Crystal record: Cr2Ru5Rh5 (P4mm)

This crystal was built from CrRh5 (P4/mmm) by making a 1 + 1 superlattice of Rh and Ru (110) planes ({100} on the underlying cubic axes), then rearranging the Ru and Rh atoms into a pattern of space group P4mm.

We optimised the atoms and lattice with plane-wave r2SCAN in VASP, keeping the symmetry. For comparison we relaxed it with PBEsol (Quantum ESPRESSO) and the machine-learned potential SevenNet-0.

Computing times, on virtual CPUs of a shared Intel Xeon server
Method | k-points | One run
r2SCAN (VASP) | 8×8×3 | not given
r2SCAN (GPAW) | 8×8×3 | 7.5 min on 8 CPUs
PBEsol (Quantum ESPRESSO) | 8×8×3 | not given
v2-sregTM (VASP) | 8×8×3 | not given
MS2 (VASP) | 8×8×3 | not given
SevenNet-0 | n/a | under 1 s on 1 CPU
One run is the wall time to compute the 12-atom cell from scratch, at fixed geometry with those k-points, plus any analysis of its bands, orbitals and charges, which differs between methods.

The properties listed below are for a state with no moment on Cr. The density of states is a broadened average over interpolated bands, and can be 20% or more from the value at the Fermi level itself. The k-mesh alone can make changes of about 3% in the density of states, so its trend here is hardly resolved.

The crystal is tetragonal (P4mm). Its primitive cell in extended XYZ format, in Å:
12
Lattice="0 3.7611 0.0158 0 -0.0158 3.7611 11.2838 0 0" pbc="T T T"
Cr 11.275 0 0
Cr 11.275 1.873 1.888
Rh 5.631 1.881 0.008
Rh 5.64 -0.008 1.881
Rh 9.478 -0.008 1.881
Rh 1.776 1.881 0.008
Rh 1.762 -0.008 1.881
Ru 7.584 0 0
Ru 7.584 1.873 1.888
Ru 3.734 0 0
Ru 3.734 1.873 1.888
Ru 9.514 1.881 0.008

Property | Method and value
Formation energy (eV/atom) | r2SCAN gives 0.099, PBEsol gives 0.038, SevenNet-0 gives 0.066
Volume per atom (Å³) | r2SCAN gives 13.30, PBEsol gives 13.09, SevenNet-0 gives 14.00
Density of states within 0.4 eV of E_F (states/eV per atom) | r2SCAN gives 1.08, PBEsol gives 1.11

It has no band gap in r2SCAN, and the states at the Fermi level are mainly Ru d, Rh d and Cr d.

At 0 K, SevenNet-0 finds it unstable, with imaginary vibration at the zone centre (down to 137i cm⁻¹). In r2SCAN it is unstable against its elements.